Tetragonal Zn2Cd3S4Te from first principles

This crystal was derived from Zn5S4Te (I-4m2; itself made from Zn5S4Se by substitution) by replacing 60% of the Zn by Cd in an ordered pattern.

PBEsol: plane-wave DFT, gave the structure
PET-OMat-S: machine-learned potential, relaxed for itself
r2SCAN: meta-GGA DFT, relaxed for itself

Computing times, on virtual CPUs of a shared Intel Xeon (Granite Rapids) server
Method | k-points | One run
PBEsol | 8×8×8 | 4 min on 1 CPU
r2SCAN | 8×8×8 | 4.1 min on 1 CPU
PET-OMat-S | n/a | under 1 s on 1 CPU
One run is the wall time to compute the 10-atom cell from scratch, at fixed geometry with those k-points, plus any analysis of its bands, orbitals and charges, which differs between methods.

Spin-orbit coupling is left out of the properties listed below, though the crystal holds Te. The formation energy's elemental references include the S8 molecule.

The crystal is tetragonal (I-4m2). Its primitive cell in fractional coordinates:
a, b, c = 14.767, 14.767, 14.767 Å; α, β, γ = 164.17°, 164.17°, 22.46°
S 0.6345 0.1345 0.5
S 0.0513 0.5513 0.5
S 0.4487 0.9487 0.5
S 0.8655 0.3655 0.5
Cd 0.3139 0.3139 0
Cd 0.6861 0.6861 0
Cd 0.5 0.5 0
Zn 0.0929 0.0929 0
Zn 0.9071 0.9071 0
Te 0.25 0.75 0.5

Property | PBEsol | PET-OMat-S | r2SCAN
Band gap (eV) | 0.36 | n/a | 0.84
Formation energy (eV/atom) | −0.613 | −0.626 | −0.784
Volume per atom (Å³) | 23.97 | 25.36 | 24.58
Bulk modulus (GPa) | n/a | 53 | n/a
Harmonic-mean electron mass (m_e) | 0.101 | n/a | 0.145
Harmonic-mean hole mass (m_e) | 0.48 | n/a | 0.52

In PBEsol the gap is indirect; the valence edge is mainly Te p; the conduction edge is mainly Cd s, S s and Zn s.

At 0 K, PET-OMat-S finds no imaginary vibration at the zone centre. Its PBEsol energy of mixing from Zn5S4Te and Cd5S4Te in the I-4m2 structure is +12 meV/atom.